Relaxed structures: SrCaNi3

Films of SrCaNi3 with (11-20) faces were cut to different thicknesses. Each has the bulk's composition, and bare surfaces. The in-plane lattice was held at the bulk's, and all atoms relaxed.

SrCaNi3 (P3m1), relaxed in PBEsol (Quantum ESPRESSO):
{"group": "P3m1", "cell": {"a": 4.015, "c": 8.207}, "sites": [["Ca", "1b", "1/3", "2/3", 0.4368], ["Ni", "1a", 0, 0, 0.6628], ["Ni", "1b", "1/3", "2/3", 0.7523], ["Ni", "1c", "2/3", "1/3", 0.7045], ["Sr", "1a", 0, 0, 0.998]]}

The (11-20) surface of SrCaNi3 (P3m1), 4.0 Å film, relaxed in r2SCAN (VASP):
10
Lattice="8.3719 0 0 0 6.9848 0 0 0 15.0065" pbc="T T F"
Sr 0.13 3.688 6.315
Ni 2.028 1.127 6.545
Ni 2.847 3.474 6.521
Ca 4.627 1.04 6.596
Ni 2.47 5.804 6.573
Ni 2.47 2.312 8.433
Ca 4.627 4.532 8.411
Ni 2.028 4.62 8.461
Ni 2.847 6.966 8.485
Sr 0.13 0.196 8.691

The (11-20) surface of SrCaNi3 (P3m1), 4.0 Å film, relaxed in PBEsol (Quantum ESPRESSO):
10
Lattice="8.2072 0 0 0 6.9535 0 0 0 15.0065" pbc="T T F"
Sr 0.127 3.663 6.34
Ni 1.973 1.128 6.549
Ni 2.805 3.458 6.521
Ca 4.536 1.035 6.603
Ni 2.423 5.781 6.566
Ni 2.423 2.305 8.44
Ca 4.536 4.512 8.403
Ni 1.973 4.605 8.458
Ni 2.805 6.935 8.486
Sr 0.127 0.187 8.666

The (11-20) surface of SrCaNi3 (P3m1), 6.0 Å film, spin-polarized, relaxed in r2SCAN (VASP):
15
Lattice="8.3719 0 0 0 6.9848 0 0 0 17.0129" pbc="T T F"
Sr 0.063 3.64 6.32
Ni 2.088 1.156 6.517
Ni 2.821 3.47 6.54
Ca 4.693 1.07 6.574
Ni 2.477 5.804 6.554
Sr 0.012 0.114 8.506
Ni 2.44 2.313 8.506
Ni 2.022 4.64 8.506
Ca 4.707 4.574 8.506
Ni 2.841 6.97 8.506
Ca 4.693 1.07 10.439
Ni 2.088 1.156 10.496
Ni 2.821 3.47 10.473
Ni 2.477 5.804 10.459
Sr 0.063 3.64 10.693

The (11-20) surface of SrCaNi3 (P3m1), 6.0 Å film, spin-polarized, relaxed in PBEsol (Quantum ESPRESSO):
15
Lattice="8.2072 0 0 0 6.9535 0 0 0 17.0129" pbc="T T F"
Sr 0.095 3.604 6.332
Ni 2.03 1.147 6.536
Ca 4.574 1.086 6.581
Ni 2.779 3.461 6.556
Ni 2.422 5.78 6.567
Sr 0.022 0.094 8.506
Ni 2.396 2.304 8.506
Ni 1.957 4.621 8.506
Ca 4.606 4.562 8.506
Ni 2.811 6.937 8.506
Ca 4.574 1.086 10.432
Ni 2.422 5.78 10.446
Ni 2.03 1.147 10.477
Ni 2.779 3.461 10.457
Sr 0.095 3.604 10.68

The (11-20) surface of SrCaNi3 (P3m1), 8.0 Å film, relaxed in r2SCAN (VASP):
20
Lattice="8.3719 0 0 0 6.9848 0 0 0 19.0194" pbc="T T F"
Sr 0.146 3.62 6.261
Ni 2.073 1.149 6.532
Ca 4.65 1.107 6.62
Ni 2.851 3.475 6.55
Ni 2.488 5.811 6.58
Sr 8.37 0.064 8.468
Ni 2.437 2.311 8.498
Ni 2.054 4.638 8.509
Ca 4.707 4.609 8.478
Ni 2.802 6.975 8.535
Ni 2.054 1.146 10.51
Ca 4.707 1.117 10.542
Ni 2.802 3.483 10.485
Ni 2.437 5.804 10.522
Sr 8.37 3.556 10.552
Ni 2.488 2.318 12.44
Ca 4.65 4.599 12.4
Ni 2.073 4.642 12.487
Ni 2.851 6.967 12.469
Sr 0.146 0.128 12.758

The (11-20) surface of SrCaNi3 (P3m1), 8.0 Å film, relaxed in PBEsol (Quantum ESPRESSO):
20
Lattice="8.2072 0 0 0 6.9535 0 0 0 19.0194" pbc="T T F"
Sr 0.14 3.596 6.308
Ni 2.021 1.146 6.535
Ca 4.562 1.106 6.647
Ni 2.808 3.461 6.554
Ni 2.443 5.786 6.579
Sr 8.204 0.056 8.477
Ni 2.387 2.303 8.501
Ni 2 4.62 8.51
Ca 4.615 4.59 8.492
Ni 2.757 6.945 8.535
Ni 2 1.143 10.509
Ca 4.615 1.114 10.527
Ni 2.757 3.468 10.485
Sr 8.204 3.532 10.543
Ni 2.387 5.78 10.519
Ni 2.443 2.309 12.44
Ca 4.562 4.582 12.373
Ni 2.021 4.623 12.484
Ni 2.808 6.937 12.465
Sr 0.14 0.119 12.711
